Relaxed structures: Ca2HfTiO6

A uniaxial stress strained Ca2HfTiO6 along [100]. Positive strain is tensile. The atoms and the rest of the lattice relaxed, so that the only stress is the imposed one.

Ca2HfTiO6 (I4/m), unstable to distortion according to a learned potential, relaxed in PBEsol (VASP):
{"group": "I4/m", "cell": {"a": 5.468, "c": 7.954}, "sites": [["Ca", "4d", 0, 0.5, 0.25], ["Hf", "2b", 0, 0, 0.5], ["O", "4e", 0, 0, 0.2439], ["O", "8h", 0.1753, 0.3115, 0], ["Ti", "2a", 0, 0, 0]]}

Ca2HfTiO6 (I4/m), unstable to distortion according to a learned potential, relaxed in r2SCAN (VASP):
{"group": "I4/m", "cell": {"a": 5.492, "c": 7.979}, "sites": [["Ca", "4d", 0, 0.5, 0.25], ["Hf", "2b", 0, 0, 0.5], ["O", "4e", 0, 0, 0.2442], ["O", "8h", 0.1779, 0.3094, 0], ["Ti", "2a", 0, 0, 0]]}

Ca2HfTiO6 (I4/m), unstable to distortion according to a learned potential, relaxed in vdW-DF2 (VASP):
{"group": "I4/m", "cell": {"a": 5.606, "c": 8.121}, "sites": [["Ca", "4d", 0, 0.5, 0.25], ["Hf", "2b", 0, 0, 0.5], ["O", "4e", 0, 0, 0.244], ["O", "8h", 0.1763, 0.3109, 0], ["Ti", "2a", 0, 0, 0]]}

Ca2HfTiO6 (I4/m), unstable to distortion according to a learned potential, relaxed in PBEsol+U (SIESTA):
{"group": "I4/m", "cell": {"a": 5.492, "c": 7.993}, "sites": [["Ca", "4d", 0, 0.5, 0.25], ["Hf", "2b", 0, 0, 0.5], ["O", "4e", 0, 0, 0.2447], ["O", "8h", 0.1752, 0.3132, 0], ["Ti", "2a", 0, 0, 0]]}

Ca2HfTiO6 (I4/m), +0.8% uniaxial strain along [100], relaxed in HSE06 (VASP):
{"group": "C2/m", "cell": {"a": 7.779, "b": 7.941, "c": 5.474, "beta": 134.67}, "sites": [["Ca", "4h", 0, 0.2494, 0.5], ["Hf", "2b", 0, 0.5, 0], ["O", "4g", 0, 0.2436, 0], ["O", "4i", 0.1799, 0, 0.8723], ["O", "4i", 0.1936, 0.5, 0.5141], ["Ti", "2a", 0, 0, 0]]}

Ca2HfTiO6 (I4/m), +0.8% uniaxial strain along [100], relaxed in PBEsol (VASP):
{"group": "C2/m", "cell": {"a": 7.749, "b": 7.944, "c": 5.453, "beta": 134.66}, "sites": [["Ca", "4h", 0, 0.2494, 0.5], ["Hf", "2b", 0, 0.5, 0], ["O", "4g", 0, 0.2438, 0], ["O", "4i", 0.1763, 0, 0.8647], ["O", "4i", 0.1897, 0.5, 0.5139], ["Ti", "2a", 0, 0, 0]]}

Ca2HfTiO6 (I4/m), +0.8% uniaxial strain along [100], relaxed in r2SCAN (VASP):
{"group": "C2/m", "cell": {"a": 7.784, "b": 7.968, "c": 5.478, "beta": 134.67}, "sites": [["Ca", "4h", 0, 0.2495, 0.5], ["Hf", "2b", 0, 0.5, 0], ["O", "4g", 0, 0.2441, 0], ["O", "4i", 0.1789, 0, 0.8695], ["O", "4i", 0.1918, 0.5, 0.5133], ["Ti", "2a", 0, 0, 0]]}

Ca2HfTiO6 (I4/m), +0.8% uniaxial strain along [100], relaxed in vdW-DF2 (VASP):
{"group": "C2/m", "cell": {"a": 7.945, "b": 8.108, "c": 5.592, "beta": 134.67}, "sites": [["Ca", "4h", 0, 0.2494, 0.5], ["Hf", "2b", 0, 0.5, 0], ["O", "4g", 0, 0.2438, 0], ["O", "4i", 0.1772, 0, 0.8661], ["O", "4i", 0.1901, 0.5, 0.5134], ["Ti", "2a", 0, 0, 0]]}

Ca2HfTiO6 (I4/m), +0.8% uniaxial strain along [100], relaxed in PBEsol+U (SIESTA):
{"group": "C2/m", "cell": {"a": 7.784, "b": 7.983, "c": 5.478, "beta": 134.67}, "sites": [["Ca", "4h", 0, 0.2495, 0.5], ["Hf", "2b", 0, 0.5, 0], ["O", "4g", 0, 0.2446, 0], ["O", "4i", 0.1762, 0, 0.863], ["O", "4i", 0.188, 0.5, 0.5124], ["Ti", "2a", 0, 0, 0]]}

Ca2HfTiO6 (I4/m), +1.6% uniaxial strain along [100], relaxed in HSE06 (VASP):
{"group": "C2/m", "cell": {"a": 7.797, "b": 7.93, "c": 5.461, "beta": 134.34}, "sites": [["Ca", "4h", 0, 0.2488, 0.5], ["Hf", "2b", 0, 0.5, 0], ["O", "4g", 0, 0.2435, 0], ["O", "4i", 0.1808, 0, 0.8732], ["O", "4i", 0.1947, 0.5, 0.5146], ["Ti", "2a", 0, 0, 0]]}

Ca2HfTiO6 (I4/m), +1.6% uniaxial strain along [100], relaxed in PBEsol (VASP):
{"group": "C2/m", "cell": {"a": 7.766, "b": 7.933, "c": 5.439, "beta": 134.33}, "sites": [["Ca", "4h", 0, 0.2489, 0.5], ["Hf", "2b", 0, 0.5, 0], ["O", "4g", 0, 0.2437, 0], ["O", "4i", 0.1773, 0, 0.8655], ["O", "4i", 0.1908, 0.5, 0.5145], ["Ti", "2a", 0, 0, 0]]}

Ca2HfTiO6 (I4/m), +1.6% uniaxial strain along [100], relaxed in r2SCAN (VASP):
{"group": "C2/m", "cell": {"a": 7.802, "b": 7.956, "c": 5.464, "beta": 134.34}, "sites": [["Ca", "4h", 0, 0.249, 0.5], ["Hf", "2b", 0, 0.5, 0], ["O", "4g", 0, 0.244, 0], ["O", "4i", 0.1798, 0, 0.8704], ["O", "4i", 0.1928, 0.5, 0.5139], ["Ti", "2a", 0, 0, 0]]}

Ca2HfTiO6 (I4/m), +1.6% uniaxial strain along [100], relaxed in vdW-DF2 (VASP):
{"group": "C2/m", "cell": {"a": 7.964, "b": 8.096, "c": 5.578, "beta": 134.34}, "sites": [["Ca", "4h", 0, 0.2489, 0.5], ["Hf", "2b", 0, 0.5, 0], ["O", "4g", 0, 0.2437, 0], ["O", "4i", 0.178, 0, 0.8668], ["O", "4i", 0.191, 0.5, 0.5139], ["Ti", "2a", 0, 0, 0]]}

Ca2HfTiO6 (I4/m), +1.6% uniaxial strain along [100], relaxed in PBEsol+U (SIESTA):
{"group": "C2/m", "cell": {"a": 7.802, "b": 7.972, "c": 5.464, "beta": 134.34}, "sites": [["Ca", "4h", 0, 0.249, 0.5], ["Hf", "2b", 0, 0.5, 0], ["O", "4g", 0, 0.2445, 0], ["O", "4i", 0.1772, 0, 0.8639], ["O", "4i", 0.1892, 0.5, 0.513], ["Ti", "2a", 0, 0, 0]]}

Ca2HfTiO6 (I4/m), +2.4% uniaxial strain along [100], relaxed in HSE06 (VASP):
{"group": "C2/m", "cell": {"a": 7.815, "b": 7.919, "c": 5.448, "beta": 134.02}, "sites": [["Ca", "4h", 0, 0.2482, 0.5], ["Hf", "2b", 0, 0.5, 0], ["O", "4g", 0, 0.2434, 0], ["O", "4i", 0.1816, 0, 0.874], ["O", "4i", 0.1957, 0.5, 0.515], ["Ti", "2a", 0, 0, 0]]}

Ca2HfTiO6 (I4/m), +2.4% uniaxial strain along [100], relaxed in PBEsol (VASP):
{"group": "C2/m", "cell": {"a": 7.784, "b": 7.923, "c": 5.425, "beta": 134.0}, "sites": [["Ca", "4h", 0, 0.2483, 0.5], ["Hf", "2b", 0, 0.5, 0], ["O", "4g", 0, 0.2436, 0], ["O", "4i", 0.1782, 0, 0.8664], ["O", "4i", 0.1918, 0.5, 0.5151], ["Ti", "2a", 0, 0, 0]]}

Ca2HfTiO6 (I4/m), +2.4% uniaxial strain along [100], relaxed in r2SCAN (VASP):
{"group": "C2/m", "cell": {"a": 7.821, "b": 7.945, "c": 5.451, "beta": 134.02}, "sites": [["Ca", "4h", 0, 0.2484, 0.5], ["Hf", "2b", 0, 0.5, 0], ["O", "4g", 0, 0.2438, 0], ["O", "4i", 0.1807, 0, 0.8713], ["O", "4i", 0.1939, 0.5, 0.5144], ["Ti", "2a", 0, 0, 0]]}

Ca2HfTiO6 (I4/m), +2.4% uniaxial strain along [100], relaxed in vdW-DF2 (VASP):
{"group": "C2/m", "cell": {"a": 7.983, "b": 8.084, "c": 5.565, "beta": 134.02}, "sites": [["Ca", "4h", 0, 0.2483, 0.5], ["Hf", "2b", 0, 0.5, 0], ["O", "4g", 0, 0.2435, 0], ["O", "4i", 0.1788, 0, 0.8675], ["O", "4i", 0.1919, 0.5, 0.5143], ["Ti", "2a", 0, 0, 0]]}

Ca2HfTiO6 (I4/m), +2.4% uniaxial strain along [100], relaxed in PBEsol+U (SIESTA):
{"group": "C2/m", "cell": {"a": 7.82, "b": 7.962, "c": 5.45, "beta": 134.02}, "sites": [["Ca", "4h", 0, 0.2485, 0.5], ["Hf", "2b", 0, 0.5, 0], ["O", "4g", 0, 0.2444, 0], ["O", "4i", 0.1781, 0, 0.8647], ["O", "4i", 0.1902, 0.5, 0.5136], ["Ti", "2a", 0, 0, 0]]}

Ca2HfTiO6 (I4/m), +2.4% uniaxial strain along [100], other dimensions held, relaxed in HSE06 (VASP):
{"group": "C2/m", "cell": {"a": 7.855, "b": 7.953, "c": 5.488, "beta": 134.32}, "sites": [["Ca", "4h", 0, 0.2486, 0.5], ["Hf", "2b", 0, 0.5, 0], ["O", "4g", 0, 0.2434, 0], ["O", "4i", 0.1825, 0, 0.4888], ["O", "4i", 0.1961, 0.5, 0.8777], ["Ti", "2a", 0, 0, 0]]}

Ca2HfTiO6 (I4/m), +2.4% uniaxial strain along [100], other dimensions held, relaxed in PBEsol (VASP):
{"group": "C2/m", "cell": {"a": 7.826, "b": 7.955, "c": 5.468, "beta": 134.32}, "sites": [["Ca", "4h", 0, 0.2487, 0.5], ["Hf", "2b", 0, 0.5, 0], ["O", "4g", 0, 0.2436, 0], ["O", "4i", 0.1791, 0, 0.4894], ["O", "4i", 0.1922, 0.5, 0.8701], ["Ti", "2a", 0, 0, 0]]}

Ca2HfTiO6 (I4/m), +2.4% uniaxial strain along [100], other dimensions held, relaxed in r2SCAN (VASP):
{"group": "C2/m", "cell": {"a": 7.861, "b": 7.979, "c": 5.492, "beta": 134.32}, "sites": [["Ca", "4h", 0, 0.2488, 0.5], ["Hf", "2b", 0, 0.5, 0], ["O", "4g", 0, 0.2439, 0], ["O", "4i", 0.1816, 0, 0.4898], ["O", "4i", 0.1942, 0.5, 0.8747], ["Ti", "2a", 0, 0, 0]]}

Ca2HfTiO6 (I4/m), +2.4% uniaxial strain along [100], other dimensions held, relaxed in vdW-DF2 (VASP):
{"group": "C2/m", "cell": {"a": 8.023, "b": 8.121, "c": 5.606, "beta": 134.32}, "sites": [["Ca", "4h", 0, 0.2487, 0.5], ["Hf", "2b", 0, 0.5, 0], ["O", "4g", 0, 0.2436, 0], ["O", "4i", 0.1794, 0, 0.4897], ["O", "4i", 0.1921, 0.5, 0.8704], ["Ti", "2a", 0, 0, 0]]}

Ca2HfTiO6 (I4/m), +2.4% uniaxial strain along [100], other dimensions held, relaxed in PBEsol+U (SIESTA):
{"group": "C2/m", "cell": {"a": 7.861, "b": 7.994, "c": 5.492, "beta": 134.32}, "sites": [["Ca", "4h", 0, 0.2489, 0.5], ["Hf", "2b", 0, 0.5, 0], ["O", "4g", 0, 0.2445, 0], ["O", "4i", 0.179, 0, 0.491], ["O", "4i", 0.1905, 0.5, 0.8681], ["Ti", "2a", 0, 0, 0]]}
